Crystal record: Cd2Bi2S4IBr (Cm)

Cd2Bi2S4IBr was modelled from CdBiS2Br (C2/m) by replacing 50% of the Br by I in an ordered pattern.

The geometry is from r2SCAN (VASP, 450 eV cutoff) under symmetry constraints. Single-point runs followed with the hybrid PBE0 (VASP). Values from PBEsol (VASP) and the machine-learned potential MACE-MPA-0 follow a separate relaxation.

Computing times, on virtual CPUs of a shared Intel Xeon server
Method | k-points | One run
r2SCAN (VASP) | 7×7×3 | not given
r2SCAN (GPAW) | 7×7×3 | 11 min on 8 CPUs
PBEsol (VASP) | 7×7×3 | not given
r2SCAN+rVV10 (VASP) | 7×7×3 | not given
PBE0 (VASP) | 4×4×2 | not given
MACE-MPA-0 | n/a | under 1 s on 1 CPU
One run is the wall time to compute the 10-atom cell from scratch, at fixed geometry with those k-points, plus any analysis of its bands, orbitals and charges, which differs between methods.

Spin-orbit coupling is left out of the properties listed below, though the crystal holds Bi and I. The formation energy's elemental references include the Br2 molecule, the I2 molecule and the S8 molecule.

The crystal is monoclinic (Cm). Its primitive cell in POSCAR format:
Cd2Bi2S4IBr
1.0
6.6282 -2.0354 -0.0408
6.6282 2.0354 -0.0408
-0.3567 0 9.8104
S I Br Cd Bi
4 1 1 2 2
Direct
0.3561 0.3561 0.447
0.9209 0.9209 0.7386
0.6437 0.6437 0.5567
0.0817 0.0817 0.2602
0.355 0.355 0.0687
0.6327 0.6327 0.9242
0.0014 0.0014 0.5
0.0059 0.0059 0.9988
0.288 0.288 0.6906
0.7147 0.7147 0.3151

Bi has 5 S at 2.59 to 3.05 Å.

Property | r2SCAN | PBE0 | PBEsol | MACE-MPA-0
Band gap (eV) | 2.10 | 3.19 | 1.67 | n/a
Formation energy (eV/atom) | −0.689 | n/a | −0.589 | −0.572
Volume per atom (Å³) | 26.47 | n/a | 25.21 | 27.54
Bulk modulus (GPa) | n/a | n/a | n/a | 24
Harmonic-mean electron mass (m_e) | 0.351 | n/a | 0.297 | n/a
Harmonic-mean hole mass (m_e) | 1.38 | n/a | 1.10 | n/a

In r2SCAN the gap is nearly direct; the valence edge is mainly S p.

At 0 K, MACE-MPA-0 finds no imaginary vibration in a supercell of 40 atoms.